Relaxed structures: PbCd2STe2

One point defect at a time was put into PbCd2STe2: S vacancy; Cd vacancy (next to 4 Te); Pb vacancy. The perfect cell has 24 atoms. Its lattice was held, and the atoms relaxed.

PbCd2STe2 (P3m1), relaxed in r2SCAN (our DFT code):
{"group": "P3m1", "cell": {"a": 4.684, "c": 11.216}, "sites": [["Cd", "1b", "1/3", "2/3", 0.3418], ["Cd", "1c", "2/3", "1/3", 0.6759], ["Pb", "1a", 0, 0, 0.9748], ["S", "1c", "2/3", "1/3", 0.9034], ["Te", "1a", 0, 0, 0.2588], ["Te", "1b", "1/3", "2/3", 0.5953]]}

PbCd2STe2 (P3m1), relaxed in r2SCAN+rVV10 (our DFT code) (doubtful: it relaxed to a cell whose proportions differ from the given one's by over 8%):
{"group": "P3m1", "cell": {"a": 4.779, "c": 9.951}, "sites": [["Cd", "1b", "1/3", "2/3", 0.321], ["Cd", "1c", "2/3", "1/3", 0.69], ["Pb", "1a", 0, 0, 0.9392], ["S", "1c", "2/3", "1/3", 0.9467], ["Te", "1a", 0, 0, 0.2449], ["Te", "1b", "1/3", "2/3", 0.6081]]}

PbCd2STe2 (P3m1), relaxed in rev-vdW-DF2 (CP2K) (doubtful: it relaxed to a cell whose proportions differ from the given one's by over 8%):
{"group": "P3m1", "cell": {"a": 4.847, "c": 10.294}, "sites": [["Cd", "1b", "1/3", "2/3", 0.3246], ["Cd", "1c", "2/3", "1/3", 0.6881], ["Pb", "1a", 0, 0, 0.9464], ["S", "1c", "2/3", "1/3", 0.9395], ["Te", "1a", 0, 0, 0.2462], ["Te", "1b", "1/3", "2/3", 0.6052]]}

A neutral S vacancy in PbCd2STe2 (P3m1), 24-atom cell, relaxed in r2SCAN (our DFT code):
{"group": "P3m1", "cell": {"a": 9.368, "c": 11.216}, "sites": [["Cd", "1a", 0, 0, 0.2474], ["Cd", "1b", "1/3", "2/3", 0.6668], ["Cd", "3d", 0.33, 0.165, 0.6547], ["Cd", "3d", 0.503, 0.006, 0.3311], ["Pb", "1c", "2/3", "1/3", 0.0253], ["Pb", "3d", 0.16, 0.32, 0.0381], ["S", "3d", 0.015, 0.5075, 0.0951], ["Te", "1b", "1/3", "2/3", 0.4111], ["Te", "1c", "2/3", "1/3", 0.7431], ["Te", "3d", 0.1652, 0.3304, 0.753], ["Te", "3d", 0.3195, 0.1598, 0.3987]]}

A neutral S vacancy in PbCd2STe2 (P3m1), 24-atom cell, relaxed in PBEsol (our DFT code):
{"group": "P3m1", "cell": {"a": 9.301, "c": 11.025}, "sites": [["Cd", "1a", 0, 0, 0.2475], ["Cd", "1b", "1/3", "2/3", 0.6688], ["Cd", "3d", 0.3294, 0.1647, 0.6552], ["Cd", "3d", 0.503, 0.006, 0.3305], ["Pb", "1c", "2/3", "1/3", 0.025], ["Pb", "3d", 0.1589, 0.3179, 0.0403], ["S", "3d", 0.0135, 0.5067, 0.0938], ["Te", "1b", "1/3", "2/3", 0.4111], ["Te", "1c", "2/3", "1/3", 0.7405], ["Te", "3d", 0.1648, 0.3296, 0.754], ["Te", "3d", 0.3182, 0.1591, 0.3972]]}

A neutral S vacancy in PbCd2STe2 (P3m1), 24-atom cell, relaxed in r2SCAN+rVV10 (our DFT code) (doubtful: it relaxed to a cell whose proportions differ from the given one's by over 8%):
{"group": "P3m1", "cell": {"a": 9.558, "c": 9.951}, "sites": [["Cd", "1a", 0, 0, 0.2381], ["Cd", "1b", "1/3", "2/3", 0.6886], ["Cd", "3d", 0.3361, 0.1681, 0.6688], ["Cd", "3d", 0.5012, 0.0024, 0.3221], ["Pb", "1c", "2/3", "1/3", 0.0641], ["Pb", "3d", 0.16, 0.32, 0.0577], ["S", "3d", 0.0157, 0.5078, 0.0628], ["Te", "1b", "1/3", "2/3", 0.4027], ["Te", "1c", "2/3", "1/3", 0.7586], ["Te", "3d", 0.1637, 0.3274, 0.7544], ["Te", "3d", 0.3259, 0.163, 0.3853]]}

A neutral S vacancy in PbCd2STe2 (P3m1), 24-atom cell, relaxed in rev-vdW-DF2 (CP2K) (doubtful: it relaxed to a cell whose proportions differ from the given one's by over 8%):
{"group": "P3m1", "cell": {"a": 9.694, "c": 10.294}, "sites": [["Cd", "1a", 0, 0, 0.2343], ["Cd", "1b", "1/3", "2/3", 0.6796], ["Cd", "3d", 0.3349, 0.1675, 0.6669], ["Cd", "3d", 0.5033, 0.0065, 0.327], ["Pb", "1c", "2/3", "1/3", 0.054], ["Pb", "3d", 0.1618, 0.3236, 0.0518], ["S", "3d", 0.015, 0.5075, 0.0716], ["Te", "1b", "1/3", "2/3", 0.4014], ["Te", "1c", "2/3", "1/3", 0.7557], ["Te", "3d", 0.1645, 0.329, 0.7538], ["Te", "3d", 0.323, 0.1615, 0.3892]]}

A neutral Cd vacancy (next to 4 Te) in PbCd2STe2 (P3m1), 24-atom cell, relaxed in r2SCAN (our DFT code):
{"group": "P3m1", "cell": {"a": 9.368, "c": 11.216}, "sites": [["Cd", "1c", "2/3", "1/3", 0.3288], ["Cd", "3d", 0.1579, 0.3157, 0.3244], ["Cd", "3d", 0.5059, 0.0118, 0.6677], ["Pb", "1b", "1/3", "2/3", 0.0288], ["Pb", "3d", 0.3361, 0.1681, 0.0117], ["S", "1c", "2/3", "1/3", 0.0931], ["S", "3d", 0.158, 0.3161, 0.0875], ["Te", "1a", 0, 0, 0.4268], ["Te", "1b", "1/3", "2/3", 0.7507], ["Te", "3d", 0.0038, 0.5019, 0.4052], ["Te", "3d", 0.3135, 0.1567, 0.741]]}

A neutral Cd vacancy (next to 4 Te) in PbCd2STe2 (P3m1), 24-atom cell, relaxed in PBEsol (our DFT code):
{"group": "P3m1", "cell": {"a": 9.301, "c": 11.025}, "sites": [["Cd", "1c", "2/3", "1/3", 0.3274], ["Cd", "3d", 0.1573, 0.3146, 0.3256], ["Cd", "3d", 0.5063, 0.0126, 0.6689], ["Pb", "1b", "1/3", "2/3", 0.0313], ["Pb", "3d", 0.3356, 0.1678, 0.0109], ["S", "1c", "2/3", "1/3", 0.0901], ["S", "3d", 0.1583, 0.3166, 0.0879], ["Te", "1a", 0, 0, 0.4343], ["Te", "1b", "1/3", "2/3", 0.7502], ["Te", "3d", 0.0036, 0.5018, 0.4051], ["Te", "3d", 0.3095, 0.1548, 0.7373]]}

A neutral Cd vacancy (next to 4 Te) in PbCd2STe2 (P3m1), 24-atom cell, relaxed in r2SCAN+rVV10 (our DFT code) (doubtful: it relaxed to a cell whose proportions differ from the given one's by over 8%):
{"group": "P3m1", "cell": {"a": 9.558, "c": 9.951}, "sites": [["Cd", "1c", "2/3", "1/3", 0.3314], ["Cd", "3d", 0.1558, 0.3116, 0.3301], ["Cd", "3d", 0.5057, 0.0113, 0.6826], ["Pb", "1b", "1/3", "2/3", 0.0638], ["Pb", "3d", 0.3352, 0.1676, 0.0202], ["S", "1c", "2/3", "1/3", 0.07], ["S", "3d", 0.1579, 0.3159, 0.0701], ["Te", "1a", 0, 0, 0.4408], ["Te", "1b", "1/3", "2/3", 0.7601], ["Te", "3d", 0.0047, 0.5024, 0.3925], ["Te", "3d", 0.3132, 0.1566, 0.7292]]}

A neutral Cd vacancy (next to 4 Te) in PbCd2STe2 (P3m1), 24-atom cell, relaxed in rev-vdW-DF2 (CP2K) (doubtful: it relaxed to a cell whose proportions differ from the given one's by over 8%):
{"group": "P3m1", "cell": {"a": 9.694, "c": 10.294}, "sites": [["Cd", "1c", "2/3", "1/3", 0.3297], ["Cd", "3d", 0.155, 0.3099, 0.33], ["Cd", "3d", 0.507, 0.014, 0.6799], ["Pb", "1b", "1/3", "2/3", 0.0547], ["Pb", "3d", 0.3347, 0.1674, 0.0165], ["S", "1c", "2/3", "1/3", 0.073], ["S", "3d", 0.158, 0.316, 0.0751], ["Te", "1a", 0, 0, 0.4481], ["Te", "1b", "1/3", "2/3", 0.7573], ["Te", "3d", 0.0042, 0.5021, 0.3955], ["Te", "3d", 0.3091, 0.1545, 0.7289]]}

A neutral Pb vacancy in PbCd2STe2 (P3m1), 24-atom cell, relaxed in r2SCAN (our DFT code):
{"group": "P3m1", "cell": {"a": 9.368, "c": 11.216}, "sites": [["Cd", "1b", "1/3", "2/3", 0.3242], ["Cd", "1c", "2/3", "1/3", 0.6694], ["Cd", "3d", 0.1552, 0.3104, 0.6597], ["Cd", "3d", 0.3396, 0.1698, 0.3166], ["Pb", "3d", 0.5037, 0.0074, 0.0227], ["S", "1b", "1/3", "2/3", 0.0919], ["S", "3d", 0.3537, 0.1768, 0.0887], ["Te", "1a", 0, 0, 0.7683], ["Te", "1c", "2/3", "1/3", 0.4137], ["Te", "3d", 0.0047, 0.5023, 0.7451], ["Te", "3d", 0.1655, 0.3309, 0.4025]]}

A neutral Pb vacancy in PbCd2STe2 (P3m1), 24-atom cell, relaxed in PBEsol (our DFT code):
{"group": "P3m1", "cell": {"a": 9.301, "c": 11.025}, "sites": [["Cd", "1b", "1/3", "2/3", 0.325], ["Cd", "1c", "2/3", "1/3", 0.6705], ["Cd", "3d", 0.1548, 0.3096, 0.661], ["Cd", "3d", 0.3395, 0.1698, 0.3163], ["Pb", "3d", 0.5035, 0.0069, 0.0233], ["S", "1b", "1/3", "2/3", 0.091], ["S", "3d", 0.3501, 0.1751, 0.0866], ["Te", "1a", 0, 0, 0.7721], ["Te", "1c", "2/3", "1/3", 0.4128], ["Te", "3d", 0.0051, 0.5026, 0.7441], ["Te", "3d", 0.1653, 0.3306, 0.4025]]}

A neutral Pb vacancy in PbCd2STe2 (P3m1), 24-atom cell, relaxed in r2SCAN+rVV10 (our DFT code) (doubtful: it relaxed to a cell whose proportions differ from the given one's by over 8%):
{"group": "P3m1", "cell": {"a": 9.558, "c": 9.951}, "sites": [["Cd", "1b", "1/3", "2/3", 0.3327], ["Cd", "1c", "2/3", "1/3", 0.6823], ["Cd", "3d", 0.151, 0.302, 0.6813], ["Cd", "3d", 0.3336, 0.1668, 0.3138], ["Pb", "3d", 0.503, 0.006, 0.0361], ["S", "1b", "1/3", "2/3", 0.0741], ["S", "3d", 0.3484, 0.1742, 0.0599], ["Te", "1a", 0, 0, 0.806], ["Te", "1c", "2/3", "1/3", 0.3975], ["Te", "3d", 0.0054, 0.5027, 0.7392], ["Te", "3d", 0.1647, 0.3295, 0.3966]]}

A neutral Pb vacancy in PbCd2STe2 (P3m1), 24-atom cell, relaxed in rev-vdW-DF2 (CP2K) (doubtful: it relaxed to a cell whose proportions differ from the given one's by over 8%):
{"group": "P3m1", "cell": {"a": 9.694, "c": 10.294}, "sites": [["Cd", "1b", "1/3", "2/3", 0.3338], ["Cd", "1c", "2/3", "1/3", 0.6784], ["Cd", "3d", 0.1488, 0.2976, 0.6792], ["Cd", "3d", 0.3339, 0.167, 0.3124], ["Pb", "3d", 0.5033, 0.0065, 0.0305], ["S", "1b", "1/3", "2/3", 0.0803], ["S", "3d", 0.345, 0.1725, 0.0631], ["Te", "1a", 0, 0, 0.8117], ["Te", "1c", "2/3", "1/3", 0.3987], ["Te", "3d", 0.0055, 0.5027, 0.7381], ["Te", "3d", 0.1642, 0.3284, 0.4]]}
